Pb3MgO4 (P4/mmm)

This crystal was derived from Ca3CdO4 (P4/mmm) by replacing Cd by Mg, then replacing Ca by Pb.

We optimised the atoms and lattice with plane-wave PBEsol, keeping the symmetry. For comparison we relaxed it with the machine-learned potential SevenNet-0 and r2SCAN.

Computing times, on virtual CPUs of a shared Intel Xeon (Granite Rapids) server
Method | k-points | One run
PBEsol | 7×7×3 | 19 s on 1 CPU
r2SCAN | 7×7×3 | 41 s on 1 CPU
HSE03 | 4×4×2 | 2.2 min on 2 CPUs
SevenNet-0 | n/a | 1.2 s on 1 CPU
One run is the wall time to compute the 8-atom cell from scratch, at fixed geometry with those k-points, plus any analysis of its bands, orbitals and charges, which differs between methods.

A machine-learned potential finds that this structure, once disturbed, distorts and gains at least 107 meV per atom.

Method | Formation energy (eV/atom) | Volume per atom (Å³) | Highest TO phonon at Γ (cm⁻¹)
PBEsol | −1.285 | 16.80 | 580
SevenNet-0 | −1.314 | 17.56 | 610
r2SCAN | −1.392 | 17.70 | 642

It has no band gap in PBEsol.

At 0 K, SevenNet-0 finds it unstable, with imaginary vibration at the zone centre (down to 178i cm⁻¹).

The crystal is tetragonal (P4/mmm). Its primitive cell in JSON:
{"lattice_angstrom": [[3.4699, 0.0, 0.0], [0.0, 3.4699, 0.0], [0.0, 0.0, 11.1604]], "species": ["O", "O", "O", "O", "Pb", "Pb", "Pb", "Mg"], "fractional": [[0.0, 0.0, 0.1758], [0.5, 0.5, 0.0], [0.0, 0.0, 0.8242], [0.5, 0.5, 0.5], [0.5, 0.5, 0.7889], [0.0, 0.0, 0.5], [0.5, 0.5, 0.2111], [0.0, 0.0, 0.0]]}

Mg has 6 O at 1.96 to 2.45 Å.